Relaxed structures: LaAsO4

In LaAsO4, a fraction x of the La atoms was replaced by Sb. Every composition used one cell of 12 atoms with 2 of these sites, and the atoms and the lattice relaxed.

LaAsO4 (I41/a), relaxed in BEEF-vdW (VASP):
{"group": "I4_1/a", "origin": 2, "cell": {"a": 5.251, "c": 12.025}, "sites": [["As", "4b", 0, 0.25, 0.625], ["La", "4a", 0, 0.25, 0.125], ["O", "16f", 0.1317, 0.0041, 0.7013]]}

LaAsO4 (I41/a), relaxed in PBEsol0 (our DFT code):
{"group": "I4_1/a", "origin": 2, "cell": {"a": 5.144, "c": 11.722}, "sites": [["As", "4b", 0, 0.25, 0.625], ["La", "4a", 0, 0.25, 0.125], ["O", "16f", 0.1304, 0.0065, 0.7019]]}

LaAsO4 (I41/a), relaxed in LDA (CP2K):
{"group": "I4_1/a", "origin": 2, "cell": {"a": 5.135, "c": 11.73}, "sites": [["As", "4b", 0, 0.25, 0.625], ["La", "4a", 0, 0.25, 0.125], ["O", "16f", 0.1328, 0.0039, 0.7028]]}

LaSbAs2O8 (I-4), unstable to distortion according to a learned potential, relaxed in PBEsol (our DFT code):
{"group": "I-4", "cell": {"a": 5.107, "c": 11.6}, "sites": [["As", "2b", 0, 0, 0.5], ["As", "2c", 0, 0.5, 0.25], ["La", "2a", 0, 0, 0], ["O", "8g", 0.1365, 0.7528, 0.5794], ["O", "8g", 0.147, 0.2547, 0.173], ["Sb", "2d", 0, 0.5, 0.75]]}

LaSbAs2O8 (I-4), unstable to distortion according to a learned potential, relaxed in r2SCAN (our DFT code):
{"group": "I-4", "cell": {"a": 5.115, "c": 11.687}, "sites": [["As", "2b", 0, 0, 0.5], ["As", "2c", 0, 0.5, 0.25], ["La", "2a", 0, 0, 0], ["O", "8g", 0.1324, 0.2464, 0.5785], ["O", "8g", 0.1444, 0.7444, 0.1743], ["Sb", "2d", 0, 0.5, 0.75]]}

LaSbAs2O8 (I-4), unstable to distortion according to a learned potential, relaxed in BEEF-vdW (VASP):
{"group": "I-4", "cell": {"a": 5.179, "c": 11.86}, "sites": [["As", "2b", 0, 0, 0.5], ["As", "2d", 0, 0.5, 0.75], ["La", "2c", 0, 0.5, 0.25], ["O", "8g", 0.1359, 0.7479, 0.8281], ["O", "8g", 0.1462, 0.2464, 0.4242], ["Sb", "2a", 0, 0, 0]]}

LaSbAs2O8 (I-4), unstable to distortion according to a learned potential, relaxed in PBEsol0 (our DFT code):
{"group": "I-4", "cell": {"a": 5.071, "c": 11.515}, "sites": [["As", "2b", 0, 0, 0.5], ["As", "2d", 0, 0.5, 0.75], ["La", "2c", 0, 0.5, 0.25], ["O", "8g", 0.1333, 0.746, 0.8292], ["O", "8g", 0.1456, 0.244, 0.4238], ["Sb", "2a", 0, 0, 0]]}

LaSbAs2O8 (I-4), unstable to distortion according to a learned potential, relaxed in LDA (CP2K):
{"group": "I-4", "cell": {"a": 5.077, "c": 11.559}, "sites": [["As", "2b", 0, 0, 0.5], ["As", "2c", 0, 0.5, 0.25], ["La", "2a", 0, 0, 0], ["O", "8g", 0.1377, 0.7527, 0.5797], ["O", "8g", 0.1464, 0.2543, 0.1723], ["Sb", "2d", 0, 0.5, 0.75]]}

SbAsO4 (I41/a), unstable to distortion according to a learned potential, relaxed in HSE06 (our DFT code):
{"group": "I4_1/a", "origin": 2, "cell": {"a": 5.025, "c": 11.49}, "sites": [["As", "4b", 0, 0.25, 0.625], ["O", "16f", 0.1471, 0.0024, 0.7024], ["Sb", "4a", 0, 0.25, 0.125]]}

SbAsO4 (I41/a), unstable to distortion according to a learned potential, relaxed in r2SCAN (our DFT code):
{"group": "I4_1/a", "origin": 2, "cell": {"a": 5.03, "c": 11.514}, "sites": [["As", "4b", 0, 0.25, 0.625], ["O", "16f", 0.1472, 0.002, 0.7028], ["Sb", "4a", 0, 0.25, 0.125]]}

SbAsO4 (I41/a), unstable to distortion according to a learned potential, relaxed in BEEF-vdW (VASP):
{"group": "I4_1/a", "origin": 2, "cell": {"a": 5.095, "c": 11.717}, "sites": [["As", "4b", 0, 0.25, 0.625], ["O", "16f", 0.1503, 0.0006, 0.7025], ["Sb", "4a", 0, 0.25, 0.125]]}

SbAsO4 (I41/a), unstable to distortion according to a learned potential, relaxed in PBEsol0 (our DFT code):
{"group": "I4_1/a", "origin": 2, "cell": {"a": 4.991, "c": 11.332}, "sites": [["As", "4b", 0, 0.25, 0.625], ["O", "16f", 0.1476, 0.0025, 0.7034], ["Sb", "4a", 0, 0.25, 0.125]]}

SbAsO4 (I41/a), unstable to distortion according to a learned potential, relaxed in LDA (CP2K):
{"group": "I4_1/a", "origin": 2, "cell": {"a": 5.005, "c": 11.412}, "sites": [["As", "4b", 0, 0.25, 0.625], ["O", "16f", 0.1505, 0.4984, 0.7045], ["Sb", "4a", 0, 0.25, 0.125]]}
